Relaxed structures: HfZrP2Cl2

In a sheet of HfZrP2Cl2, a fraction x of the Cl atoms was replaced by I. Every composition used one cell of 12 atoms with 4 of these sites, and the atoms and the in-plane lattice relaxed.

A sheet of HfZrP2Cl2, relaxed in PBEsol (VASP):
12
Lattice="3.688 6.5473 0 -7.3761 0 0 0 0 16.1748" pbc="T T F"
P -3.688 4.379 6.61
P 0 4.379 6.61
Cl -5.532 1.167 6.715
Cl -1.844 1.167 6.715
Hf -1.844 3.471 8.002
Hf 1.844 3.471 8.002
Zr -3.688 6.324 8.169
Zr 0 6.324 8.169
Cl -3.688 2.171 9.467
Cl 0 2.171 9.467
P -1.844 5.404 9.568
P 1.844 5.404 9.568

A sheet of Hf2Zr2P4ICl3, relaxed in PBEsol (VASP):
12
Lattice="3.7241 6.6156 0 -7.4482 0 0 0 0 16.0207" pbc="T T F"
P -3.724 4.428 6.49
P 0 4.364 6.531
Cl -5.605 1.191 6.63
Cl -1.843 1.191 6.63
Hf -1.895 3.518 7.897
Hf 1.895 3.518 7.897
Zr -3.724 6.381 8.028
Zr 0 6.368 8.024
Cl -3.724 2.19 9.321
P -1.852 5.482 9.426
P 1.852 5.482 9.426
I 0 2.199 9.84

A sheet of HfZrP2ICl, relaxed in PBEsol (VASP):
12
Lattice="3.7584 6.6857 0 -7.5184 0.0009 0 0 0 16.0764" pbc="T T F"
I -5.633 1.167 6.205
P -3.75 4.407 6.621
P -0.009 4.471 6.571
Cl -1.898 1.211 6.738
Hf -1.844 3.58 7.973
Hf 1.841 3.577 7.978
Zr -3.787 6.425 8.096
Zr 0.027 6.437 8.097
Cl 0.023 2.209 9.353
P 1.885 5.525 9.503
P -1.889 5.579 9.466
I -3.769 2.218 9.871

A sheet of Hf2Zr2P4I3Cl, relaxed in PBEsol (VASP):
12
Lattice="3.8177 6.7518 0 -7.6353 0 0 0 0 16.1321" pbc="T T F"
I -5.726 1.184 6.237
P -3.812 4.461 6.602
P -0.006 4.461 6.602
Cl -1.909 1.226 6.767
Hf -1.909 3.63 7.957
Hf 1.909 3.63 7.968
Zr -3.848 6.474 8.073
Zr 0.03 6.474 8.073
P -1.909 5.649 9.423
P 1.909 5.597 9.47
I -3.826 2.239 9.817
I 0.009 2.239 9.817

A sheet of HfZrP2I2, relaxed in PBEsol (VASP):
12
Lattice="3.8722 6.8396 0 -7.7444 0 0 0 0 16.1878" pbc="T T F"
I -5.808 1.205 6.356
I -1.936 1.205 6.356
P -3.872 4.514 6.692
P 0 4.514 6.692
Hf -1.936 3.709 8.038
Hf 1.936 3.709 8.038
Zr -3.872 6.537 8.147
Zr 0 6.537 8.147
P -1.936 5.709 9.504
P 1.936 5.709 9.504
I -3.872 2.265 9.834
I 0 2.265 9.834
